Crystal record: LuBiO3 (Pnma)

The starting structure is a calculated one from the Open Quantum Materials Database.

HSE06: hybrid DFT, gave the structure
r2SCAN: meta-GGA DFT, relaxed for itself
HISS+SOC: hybrid DFT, at the HSE06 geometry

Computing times, on virtual CPUs of a shared Intel Xeon server
Method | k-points | One run
HSE06 | 4×3×4 | 86 s on 4 CPUs
r2SCAN | 4×3×4 | 1.7 min on 2 CPUs
r2SCAN+D3(BJ) | 4×3×4 | 60 s on 1 CPU
HISS+SOC | 3×2×3 | 3.5 min on 8 CPUs
One run is the wall time to compute the 20-atom cell from scratch, at fixed geometry with those k-points, plus any analysis of its bands, orbitals and charges, which differs between methods. Semilocal runs correct the energies, forces and stresses of HISS+SOC for a coarse k-mesh, and a single run's time leaves them out.

HISS is a doubly range-separated hybrid on PBE, with exact exchange only at middle range.

The crystal is orthorhombic (Pnma). Its primitive cell in extended XYZ format, in Å:
20
Lattice="6.1425 0 0 0 8.2878 0 0 0 5.6827" pbc="T T T"
O 2.78 2.072 3.652
O 3.362 6.216 2.031
O 0.291 6.216 0.811
O 5.852 2.072 4.872
O 1.117 4.68 3.789
O 5.026 3.607 1.893
O 1.955 3.607 0.948
O 4.188 4.68 4.735
O 4.188 7.751 4.735
O 1.955 0.536 0.948
O 5.026 0.536 1.893
O 1.117 7.751 3.789
Lu 0 0 0
Lu 3.071 0 2.841
Lu 3.071 4.144 2.841
Lu 0 4.144 0
Bi 0.189 2.072 2.771
Bi 5.953 6.216 2.912
Bi 2.882 6.216 5.612
Bi 3.26 2.072 0.07

Lu has 6 O at 2.24 to 2.26 Å; Bi has 3 O at 2.15 to 2.20 Å.

At 0 K, PBEsol in a DFT program finds no imaginary vibration at the zone centre.

Property | HSE06 | r2SCAN | HISS+SOC
Band gap (eV) | 4.00 | 3.34 | 4.07
Formation energy (eV/atom) | −2.354 | −2.541 | n/a
Volume per atom (Å³) | 14.46 | 14.40 | n/a
Harmonic-mean electron mass (m_e) | n/a | 0.699 | n/a
Harmonic-mean hole mass (m_e) | n/a | 1.58 | 1.59

In HSE06 the gap is direct.